Computed properties of GeZrSi2O8 (I-4)

GeZrSi2O8 was built from HfZrSi2O8 (I-4; itself made from ZrSiO4 by substitution) by replacing Hf by Ge.

PBE: plane-wave DFT (VASP), gave the structure
HSE06@PBE: hybrid DFT (GPAW), at the PBE geometry
MACE-MPA-0: machine-learned potential, relaxed for itself

Computing times, on virtual CPUs of a shared server
Method | k-points | One run
PBE (VASP) | 8×8×8 | not given
HSE06@PBE (GPAW) | 4×4×4 | 7.4 min on 4 CPUs
MACE-MPA-0 | n/a | under 1 s on 1 CPU
One run is the wall time to compute the 12-atom cell from scratch, at fixed geometry with those k-points, plus any analysis of its bands, orbitals and charges, which differs between methods.

A machine-learned potential finds that this structure, once disturbed, distorts and gains at least 8 meV per atom.

Band gap (eV): PBE gives 2.23, HSE06@PBE gives 3.91
Formation energy (eV/atom): PBE gives −2.414, MACE-MPA-0 gives −2.576
Volume per atom (Å³): PBE gives 9.79, MACE-MPA-0 gives 9.89
Harmonic-mean electron mass (m_e): PBE gives 0.418

In PBE the gap is direct; the valence edge is mainly O p; the conduction edge is mainly Ge s, O p and O s.

At 0 K, MACE-MPA-0 finds it unstable, with imaginary vibration at the zone centre (down to 52i cm⁻¹).

The crystal is tetragonal (I-4). Its primitive cell in fractional coordinates:
a, b, c = 4.603, 4.603, 6.433 Å; α, β, γ = 110.96°, 110.96°, 90°
O 0.0912 0.1286 0.6361
O 0.8899 0.8321 0.152
O 0.2621 0.3199 0.152
O 0.5449 0.5074 0.6361
O 0.1679 0.7379 0.848
O 0.4926 0.9088 0.3639
O 0.8714 0.4551 0.3639
O 0.6801 0.1101 0.848
Si 0 0 0
Si 0.75 0.25 0.5
Zr 0.5 0.5 0
Ge 0.25 0.75 0.5

Zr has 8 O at 2.05 to 2.43 Å; Si has 4 O at 1.64 to 1.71 Å; Ge has 8 O at 1.92 to 2.42 Å.